Triclinic C16N8H48Br3Cl from first principles

C16N8H48Br3Cl was built from C4N2H12Br (P21/c) by replacing 25% of the Br by Cl in an ordered pattern.

How was it computed?
Structure relaxed by r2SCAN in our DFT code. Also run on that structure: the hybrid HSE06 (VASP).

Computing times, on virtual CPUs of a shared AMD EPYC server
Method | k-points | One run
r2SCAN (our DFT code) | 4×2×2 | 2.4 min on 2 CPUs
HSE06 (VASP) | 2×1×1 | not given
One run is the wall time to compute the 76-atom cell from scratch, at fixed geometry with those k-points, plus any analysis of its bands, orbitals and charges, which differs between methods.

The formation energy's elemental references include the Br2 molecule and diamond-cubic C.

Where are the atoms?
The crystal is triclinic (P1). Its primitive cell in extended XYZ format, in Å:
76
Lattice="5.9799 0.0239 0.032 0.0464 12.5046 0.0026 -1.6332 -0.0044 9.1887" pbc="T T T"
H 5.514 9.988 0.886
H -0.313 3.77 3.714
H -1.176 2.591 8.387
H 4.702 8.775 5.455
H 4.195 9.073 8.686
H -0.627 2.834 5.092
H 0.182 3.513 0.598
H 5 9.691 4.068
H 2.874 10.17 8.719
H 0.687 3.933 5.087
H 1.476 2.381 0.534
H 3.697 8.573 4.107
H 3.551 6.629 2.883
H 1.671 0.463 1.737
H 0.857 5.828 6.323
H 2.74 12.074 7.492
H 2.318 7.728 8.959
H 1.264 1.512 4.811
H 2.09 4.804 0.295
H 3.103 11.01 4.354
H 4.863 7.745 1.276
H 0.364 1.545 3.299
H -0.458 4.804 7.981
H 4.031 11.004 5.849
H 1.374 5.756 3.416
H 3.873 12.063 1.22
H 3.032 6.709 5.821
H 0.526 0.476 7.995
H 1.089 7.227 4.339
H 4.13 1.003 0.26
H 3.336 5.24 4.899
H 0.27 11.532 8.95
H 2.386 9.405 0.565
H 2.822 3.213 4.054
H 1.982 3.09 8.694
H 1.561 9.324 5.164
H 3.301 9.681 2.034
H 1.913 3.502 2.584
H 1.051 2.825 7.231
H 2.495 9.056 6.623
H 1.879 7.07 1.297
H 3.371 0.906 3.298
H 2.513 5.425 7.932
H 1.062 11.669 5.904
H 1.257 8.342 2.352
H 3.963 2.189 2.239
H 3.137 4.12 6.917
H 0.432 10.388 6.942
C 4.24 8.354 0.619
C 0.976 2.147 3.972
C 0.15 4.181 8.64
C 3.407 10.39 5.198
C 1.872 6.535 4.009
C 3.338 0.331 0.609
C 2.546 5.926 5.223
C 1.061 12.207 8.604
C 3.013 8.911 1.312
C 2.204 2.725 3.297
C 1.363 3.592 7.946
C 2.192 9.823 5.904
C 2.171 7.855 2.007
C 3.06 1.687 2.591
C 2.223 4.624 7.237
C 1.349 10.874 6.606
N 5.079 9.469 0.098
N 0.119 3.244 4.503
N -0.723 3.096 9.172
N 4.258 9.287 4.668
N 2.834 7.289 3.194
N 2.39 1.113 1.412
N 1.581 5.168 6.029
N 2.011 11.426 7.8
Cl 4.959 4.774 1.968
Br 0.322 11.051 2.729
Br -0.503 7.699 7.308
Br 4.083 1.485 6.509

What is known of its stability?
At 0 K, PBEsol in our DFT code finds no imaginary vibration at the zone centre.

What does the calculation predict?
Method | Band gap (eV) | Formation energy (eV/atom) | Volume per atom (Å³) | Bulk modulus (GPa)
r2SCAN | 5.35 | −0.292 | 9.05 | 11
HSE06 | 6.22 | n/a | n/a | n/a

In r2SCAN the gap is direct; the valence edge is mainly Br p and N p. GLLB-SC in the program GPAW has no result, as it didn't converge within the allowed steps.